LaSiAl3 (I4mm)

LaSiAl3 was derived from LaGaAl3 (I4mm) by replacing Ga by Si.

Method
r2SCAN: meta-GGA DFT (our DFT code), gave the structure
HSE06: hybrid DFT (our DFT code), relaxed for itself

Computing times, on virtual CPUs of a shared AMD EPYC server
Method | k-points | One run
r2SCAN (our DFT code) | 9×9×9 | 28 s on 1 CPU
r2SCAN+SOC (our DFT code) | 9×9×9 | 55 s on 1 CPU
OFR2 (VASP) | 9×9×9 | not given
HSE06 (our DFT code) | 7×7×7 | 53 s on 2 CPUs
One run is the wall time to compute the 5-atom cell from scratch, at fixed geometry with those k-points, plus any analysis of its bands, orbitals and charges, which differs between methods.

The plasma energy is the unscreened one, from the bands' slopes on the Fermi surface, which was sampled on a fine grid of its own, and not on the k-mesh. It is not the plasmon's energy, which is shifted by transitions between bands. Among metals that have been measured, Drude fits to optical data mostly come within 10% of such values for simple and noble metals. They are up to about 40% lower for transition metals and their compounds, and lower still for strongly correlated ones. The mean over directions is a root mean square. The resistivity is only the part that phonons cause in a perfect, ordered crystal, by the Boltzmann equation with harmonic phonons and no thermal expansion. In tests, half of 74 compounds measured 1.1 to 2 times r2SCAN's value, or 1.2 to 2.1 times PBEsol's, in part from their defects. A quarter measured more, carbides often several times as much, and a few about a third less than was computed. The mean over directions is the inverse of the mean conductivity, and is near a polycrystal's value. HSE06 tends to make a metal's bands too wide and its moments too large, so a GGA is often nearer to measurement.

Properties
Method | Formation energy (eV/atom) | Volume per atom (Å³) | Resistivity from phonons at 300 K (mean over directions), in μΩ cm | Drude plasma energy (mean over directions), in eV
r2SCAN | −0.400 | 20.17 | 24.8 | 4.73
HSE06 | −0.417 | 20.10 | n/a | n/a

It has no band gap in r2SCAN. It has none in HSE06 either.

Stability
At 0 K, r2SCAN finds no imaginary vibration in a supercell of 135 atoms.

Structure
data_LaSiAl3
_symmetry_space_group_name_H-M 'I4mm'
_symmetry_Int_Tables_number 107
_cell_length_a 4.255
_cell_length_b 4.255
_cell_length_c 11.139
_cell_angle_alpha 90
_cell_angle_beta 90
_cell_angle_gamma 90
loop_
_atom_site_label
_atom_site_fract_x
_atom_site_fract_y
_atom_site_fract_z
Al1 0 0 0.3838
Al2 0 0.5 0.2474
Si1 0 0 0.612
La1 0 0 0.0027